Relaxed structures: Zr4CN3

In Zr4CN3, one C atom in 4 was replaced by B or Se. All runs used one cell of 32 atoms, in which the atoms and the lattice relaxed.

B substituting for C in Zr4CN3 (Pmmm), 1 in 4, relaxed in PBE:
{"group": "Fmmm", "cell": {"a": 9.248, "b": 13.124, "c": 13.132}, "sites": [["B", "4b", 0, 0, 0.5], ["C", "4a", 0, 0, 0], ["C", "8i", 0, 0, 0.2494], ["N", "8c", 0, 0.25, 0.25], ["N", "8h", 0, 0.2491, 0], ["N", "32p", 0.2491, 0.1275, 0.1254], ["Zr", "8d", 0.25, 0, 0.25], ["Zr", "8e", 0.25, 0.25, 0], ["Zr", "8f", 0.25, 0.25, 0.25], ["Zr", "8g", 0.2487, 0, 0], ["Zr", "16m", 0, 0.1231, 0.125], ["Zr", "16m", 0, 0.1247, 0.374]]}

Se substituting for C in Zr4CN3 (Pmmm), 1 in 4, relaxed in PBE:
{"group": "Fmmm", "cell": {"a": 9.366, "b": 13.226, "c": 13.256}, "sites": [["C", "4a", 0, 0, 0], ["C", "8i", 0, 0, 0.2497], ["N", "8c", 0, 0.25, 0.25], ["N", "8h", 0, 0.2492, 0.5], ["N", "32p", 0.2497, 0.1266, 0.1247], ["Se", "4b", 0, 0, 0.5], ["Zr", "8d", 0.25, 0, 0.25], ["Zr", "8e", 0.25, 0.25, 0], ["Zr", "8f", 0.25, 0.25, 0.25], ["Zr", "8g", 0.2296, 0, 0], ["Zr", "16m", 0, 0.1228, 0.124], ["Zr", "16m", 0, 0.1345, 0.3622]]}
